Computed properties of Ag2MgGeSe2Te2 (C2)

This crystal was built from Ag2CdGeSe2Te2 (C2) by replacing Cd by Mg.

How was it computed?
r2SCAN: meta-GGA DFT (our DFT code), gave the structure
G0W0@r2SCAN: many-body GW (VASP), at the r2SCAN geometry
PBEsol: plane-wave DFT (our DFT code), relaxed for itself

Computing times, on virtual CPUs of a shared AMD EPYC server
Method | k-points | One run
r2SCAN (our DFT code) | 4×4×4 | 84 s on 1 CPU
PBEsol (our DFT code) | 4×4×4 | 49 s on 1 CPU
TASK (VASP) | 4×4×4 | not given
r2SCAN+SOC (our DFT code) | 4×4×4 | 1.8 min on 2 CPUs
HSE06 (our DFT code) | 3×3×3 | 2.2 min on 1 CPU
HISS (our DFT code) | 3×3×3 | 2 min on 1 CPU
G0W0@r2SCAN (VASP) | 3×3×3 | not given
evGW0@r2SCAN (VASP) | 2×2×2 | not given
One run is the wall time to compute the 8-atom cell from scratch, at fixed geometry with those k-points, plus any analysis of its bands, orbitals and charges, which differs between methods. Semilocal runs correct the energies, forces and stresses of HSE06 (our DFT code) and HISS (our DFT code) for a coarse k-mesh, and a single run's time leaves them out.

The G0W0@r2SCAN gap is rough, as its basis and k-mesh aren't fully converged. Spin-orbit coupling is left out of the properties listed below, though the crystal holds Te.

Where are the atoms?
The crystal is monoclinic, C2 (No. 5), with a = 13.786 Å, b = 6.093 Å, c = 6.065 Å, β = 115.3°. Its sites are Ge 2b (0, 0.024, 1/2); Se 4c (0.1130, 0.242, 0.376); Ag 4c (0.2508, 0.498, 0.719); Mg 2a (0, 0.487, 0); Te 4c (0.3742, 0.273, 0.144). Mg has 2 Se at 2.61 and 2 Te at 2.85 Å; Ag has 2 Se at 2.64 to 2.65 and 2 Te at 2.77 Å; Ge has 2 Se at 2.40 and 2 Te at 2.61 Å.

What is known of its stability?
At 0 K, r2SCAN finds no imaginary vibration at the zone centre.

What does the calculation predict?
Property | r2SCAN | G0W0@r2SCAN | PBEsol
Band gap (eV) | 0.49 | 1.05 | 0.15
Formation energy (eV/atom) | −0.418 | n/a | −0.301
Volume per atom (Å³) | 28.79 | n/a | 28.04
Bulk modulus (GPa) | n/a | n/a | 47
Harmonic-mean electron mass (m_e) | 0.104 | n/a | n/a

In r2SCAN the valence edge is mainly Te p and Se p. The self-consistent evGW0@r2SCAN in the program VASP gives a band gap of 1.03 eV. The hybrid HISS in our DFT code disagrees on the band gap, giving 1.43 eV.